Ca3Fe2O5F2 (I4/mmm)

Ca3Fe2O5F2 was built from Ca3Fe2O5Cl2 (I4/mmm) by replacing Cl by F.

Structure relaxed by r2SCAN in the program VASP. Relaxed separately: PBEsol (VASP) and the machine-learned potential MACE-MPA-0.

Computing times, on virtual CPUs of a shared AMD EPYC server
Method | k-points | One run
r2SCAN (VASP) | 9×9×9 | not given
PBEsol (VASP) | 9×9×9 | not given
HSE06 (VASP) | 5×5×5 | not given
MACE-MPA-0 | n/a | under 1 s on 1 CPU
PBEsol+DMFT (w2dynamics) | 10×10×10 | 10 min on 8 CPUs
One run is the wall time to compute the 12-atom cell from scratch, at fixed geometry with those k-points, plus any analysis of its bands, orbitals and charges, which differs between methods. DMFT's k-points and times are for primitive cells, which can have fewer atoms, and one run covers its bands and all the iterations of its loop.

A machine-learned potential finds that this structure, once disturbed, distorts and gains at least 57 meV per atom. r2SCAN tends to overstate a metal's moments. r2SCAN often misses the gap of magnetic compounds like this one. The density of states is a broadened average over interpolated bands, and can be 20% or more from the value at the Fermi level itself. The spins were started parallel, and another order may lie lower.

Property | Method and value
Formation energy (eV/atom) | r2SCAN gives −2.757
Spin moment per atom (μB) | r2SCAN gives 0.77, PBEsol gives 0.55
Volume per atom (Å³) | r2SCAN gives 12.39, MACE-MPA-0 gives 12.96
Bulk modulus (GPa) | MACE-MPA-0 gives 118
Density of states within 0.4 eV of E_F (states/eV per atom) | r2SCAN gives 0.20, PBEsol gives 0.41

It has no band gap in r2SCAN, and the states at the Fermi level are mainly Fe d. In Quantum ESPRESSO, PBEsol gives a density of states within 0.4 eV of E_F of 0.36 states/eV per atom (while in VASP it gives 0.41 states/eV per atom). Dynamical mean-field theory (PBEsol+DMFT in w2dynamics; U = 7.2 eV and J = 0.82 eV on Fe d; a static U of 12 eV on F p and 8 eV on O p) describes the paramagnet at 600 K. Such results depend on U and J, and a gap is typically 0.6 eV off. The paramagnet is an insulator, whose states are 55% Fe d just below the gap and 94% just above. It has a gap of about 2.1 eV and unscreened d moments of up to 4.6 μB.

At 0 K, MACE-MPA-0 finds it unstable, with imaginary vibration at the zone centre (down to 103i cm⁻¹).

{"space_group": "I4/mmm (No. 139)", "abc_angstrom": [3.824, 3.824, 20.335], "angles": [90, 90, 90], "sites": [["O", "2b", 0, 0, 0.5], ["O", "8g", 0, 0.5, 0.1057], ["F", "4e", 0, 0, 0.2866], ["Ca", "2a", 0, 0, 0], ["Ca", "4e", 0, 0, 0.1748], ["Fe", "4e", 0, 0, 0.4057]]}